Relaxed structures: Fe5Co5PtNi

Biaxial strain was applied to Fe5Co5PtNi in the (001) plane. Positive strain is tensile. Indices refer to the conventional cell of the ordered crystal (Imm2). On the tetragonal axes of the simpler crystal in which Co and Ni aren't told apart, (001) is of the type {001}. The atoms and the rest of the lattice relaxed, so that the only stress is the imposed one.

Fe5Co5PtNi (Imm2), -1% biaxial strain in the (001) plane, spin-polarized, relaxed in PBEsol (VASP):
{"group": "Imm2", "cell": {"a": 3.87, "b": 3.873, "c": 18.052}, "sites": [["Co", "2b", 0, 0.5, 0.0928], ["Co", "2b", 0, 0.5, 0.2508], ["Co", "2b", 0, 0.5, 0.4074], ["Co", "2b", 0, 0.5, 0.7504], ["Co", "2b", 0, 0.5, 0.9069], ["Fe", "2a", 0, 0, 0.1714], ["Fe", "2a", 0, 0, 0.3307], ["Fe", "2a", 0, 0, 0.6704], ["Fe", "2a", 0, 0, 0.8298], ["Fe", "2a", 0, 0, 0.9979], ["Ni", "2b", 0, 0.5, 0.5916], ["Pt", "2a", 0, 0, 0.4999]]}

Fe5Co5PtNi (Imm2), -0.5% biaxial strain in the (001) plane, spin-polarized, relaxed in PBEsol (VASP):
{"group": "Imm2", "cell": {"a": 3.89, "b": 3.893, "c": 17.9}, "sites": [["Co", "2a", 0, 0, 0.0928], ["Co", "2a", 0, 0, 0.2506], ["Co", "2a", 0, 0, 0.4074], ["Co", "2a", 0, 0, 0.7502], ["Co", "2a", 0, 0, 0.907], ["Fe", "2b", 0, 0.5, 0.1713], ["Fe", "2b", 0, 0.5, 0.331], ["Fe", "2b", 0, 0.5, 0.67], ["Fe", "2b", 0, 0.5, 0.8298], ["Fe", "2b", 0, 0.5, 0.998], ["Ni", "2a", 0, 0, 0.5919], ["Pt", "2b", 0, 0.5, 0.5]]}

Fe5Co5PtNi (Imm2), +0.5% biaxial strain in the (001) plane, spin-polarized, relaxed in PBEsol (VASP):
{"group": "Imm2", "cell": {"a": 3.929, "b": 3.932, "c": 17.607}, "sites": [["Co", "2a", 0, 0, 0.0926], ["Co", "2a", 0, 0, 0.2504], ["Co", "2a", 0, 0, 0.4077], ["Co", "2a", 0, 0, 0.7498], ["Co", "2a", 0, 0, 0.9072], ["Fe", "2b", 0, 0.5, 0.171], ["Fe", "2b", 0, 0.5, 0.3317], ["Fe", "2b", 0, 0.5, 0.6691], ["Fe", "2b", 0, 0.5, 0.83], ["Fe", "2b", 0, 0.5, 0.9981], ["Ni", "2a", 0, 0, 0.5923], ["Pt", "2b", 0, 0.5, 0.5002]]}

Fe5Co5PtNi (Imm2), +1% biaxial strain in the (001) plane, spin-polarized, relaxed in PBEsol (VASP):
{"group": "Imm2", "cell": {"a": 3.948, "b": 3.952, "c": 17.463}, "sites": [["Co", "2a", 0, 0, 0.0925], ["Co", "2a", 0, 0, 0.2503], ["Co", "2a", 0, 0, 0.4079], ["Co", "2a", 0, 0, 0.7497], ["Co", "2a", 0, 0, 0.9074], ["Fe", "2b", 0, 0.5, 0.1709], ["Fe", "2b", 0, 0.5, 0.332], ["Fe", "2b", 0, 0.5, 0.6687], ["Fe", "2b", 0, 0.5, 0.83], ["Fe", "2b", 0, 0.5, 0.9981], ["Ni", "2a", 0, 0, 0.5924], ["Pt", "2b", 0, 0.5, 0.5003]]}

Fe5Co5PtNi (Imm2), +1% biaxial strain in the (001) plane, other dimensions held, spin-polarized, relaxed in PBEsol (VASP):
{"group": "Imm2", "cell": {"a": 3.948, "b": 3.952, "c": 17.753}, "sites": [["Co", "2b", 0, 0.5, 0.0927], ["Co", "2b", 0, 0.5, 0.2504], ["Co", "2b", 0, 0.5, 0.4076], ["Co", "2b", 0, 0.5, 0.7498], ["Co", "2b", 0, 0.5, 0.9071], ["Fe", "2a", 0, 0, 0.1711], ["Fe", "2a", 0, 0, 0.3316], ["Fe", "2a", 0, 0, 0.6692], ["Fe", "2a", 0, 0, 0.8299], ["Fe", "2a", 0, 0, 0.9979], ["Ni", "2b", 0, 0.5, 0.5924], ["Pt", "2a", 0, 0, 0.5001]]}
